Relaxed structures: Au4InBi

Biaxial strain was applied to Au4InBi in the (0001) plane. Positive strain is tensile. The atoms and the rest of the lattice relaxed, so that the only stress is the imposed one.

Au4InBi (R3), unstable to distortion according to a learned potential, relaxed in PBEsol (GPAW) (doubtful):
{"group": "R3", "cell": {"a": 5.561, "c": 13.667}, "sites": [["Au", "3a", 0, 0, 0.6669], ["Au", "9b", 0.0006, 0.5667, 0.167], ["Bi", "3a", 0, 0, 0.0377], ["In", "3a", 0, 0, 0.2943]]}

Au4InBi (R3), -1.5% biaxial strain in the (0001) plane, relaxed in PBEsol (GPAW):
{"group": "R3", "cell": {"a": 5.478, "c": 13.919}, "sites": [["Au", "3a", 0, 0, 0.6672], ["Au", "9b", 0.0004, 0.5683, 0.1675], ["Bi", "3a", 0, 0, 0.0378], ["In", "3a", 0, 0, 0.2924]]}

Au4InBi (R3), -3% biaxial strain in the (0001) plane, relaxed in PBEsol (GPAW):
{"group": "R3", "cell": {"a": 5.394, "c": 14.162}, "sites": [["Au", "3a", 0, 0, 0.3327], ["Au", "9b", 0.0959, 0.7623, 0.1655], ["Bi", "3a", 0, 0, 0.9626], ["In", "3a", 0, 0, 0.7082]]}

Au4InBi (R3), -4.5% biaxial strain in the (0001) plane, relaxed in PBEsol (GPAW) (doubtful):
{"group": "R3", "cell": {"a": 5.311, "c": 14.432}, "sites": [["Au", "3a", 0, 0, 0.6671], ["Au", "9b", 0.0001, 0.5763, 0.1681], ["Bi", "3a", 0, 0, 0.0367], ["In", "3a", 0, 0, 0.292]]}

Au4InBi (R3), -4.5% biaxial strain in the (0001) plane, relaxed in r2SCAN (VASP):
{"group": "R3", "cell": {"a": 5.358, "c": 14.574}, "sites": [["Au", "3a", 0, 0, 0.3329], ["Au", "9b", 0.0942, 0.7609, 0.1651], ["Bi", "3a", 0, 0, 0.9613], ["In", "3a", 0, 0, 0.7104]]}

Au4InBi (R3), -4.5% biaxial strain in the (0001) plane, other dimensions held, relaxed in PBEsol (GPAW):
{"group": "R3", "cell": {"a": 5.311, "c": 13.668}, "sites": [["Au", "3a", 0, 0, 0.6669], ["Au", "9b", 0.0005, 0.5782, 0.1673], ["Bi", "3a", 0, 0, 0.0342], ["In", "3a", 0, 0, 0.2969]]}
